Computed properties of Sr2SnS3Se (Ama2)

The starting structure is a calculated one, made by putting other elements into a structure from the Materials Project or the Crystallography Open Database and relaxing it with the learned potential PET-OMat.

Method
We optimised the atoms and lattice with plane-wave HSE06 in our DFT code, keeping the symmetry. We then ran G0W0@r2SCAN (VASP) on the result. For comparison we relaxed it with r2SCAN (our DFT code).

Computing times, on virtual CPUs of a shared Intel Xeon server
Method | k-points | One run
HSE06 (our DFT code) | 2×3×3 | 5 min on 2 CPUs
r2SCAN (our DFT code) | 3×5×5 | 3.2 min on 4 CPUs
r2SCAN+rVV10 (our DFT code) | 3×5×5 | 2 min on 4 CPUs
PBEsol0+SOC (our DFT code) | 2×3×3 | 11 min on 16 CPUs
G0W0@r2SCAN (VASP) | 2×3×3 | not given
evGW0@r2SCAN (VASP) | 2×2×2 | not given
One run is the wall time to compute the 14-atom cell from scratch, at fixed geometry with those k-points, plus any analysis of its bands, orbitals and charges, which differs between methods. Semilocal runs correct the energies, forces and stresses of HSE06 (our DFT code) and PBEsol0+SOC (our DFT code) for a coarse k-mesh, and a single run's time leaves them out.

The G0W0@r2SCAN gap is rough, as its basis and k-mesh aren't fully converged. The formation energy's elemental references include the S8 molecule. The HSE06 k-mesh is coarse, which can put its gap about 0.1 eV off.

Structure
Orthorhombic, Ama2 (No. 40), with a = 10.047 Å, b = 10.644 Å, c = 7.463 Å
S 4b (3/4, 0.0663, 0.224), 8c (0.0583, 0.2633, 0.133)
Se 4b (1/4, 0.0578, 0.779)
Sr 4a (0, 0, 0.003), 4b (1/4, 0.1935, 0.427)
Sn 4b (3/4, 0.2316, 0.442)

Properties
Band gap (eV): HSE06 gives 3.22, G0W0@r2SCAN gives 3.79, r2SCAN gives 2.64
Formation energy (eV/atom): HSE06 gives −1.502, r2SCAN gives −1.603
Volume per atom (Å³): HSE06 gives 28.50, r2SCAN gives 28.39
Harmonic-mean electron mass (m_e): r2SCAN gives 0.439
Harmonic-mean hole mass (m_e): r2SCAN gives 1.62

In HSE06 the gap is indirect. The self-consistent evGW0@r2SCAN in the program VASP gives a band gap of 3.96 eV.

Stability
At 0 K, HSE06 finds no imaginary vibration at the zone centre, though the machine-learned potential MACE-MPA-0 finds a vibration that is very soft or unstable.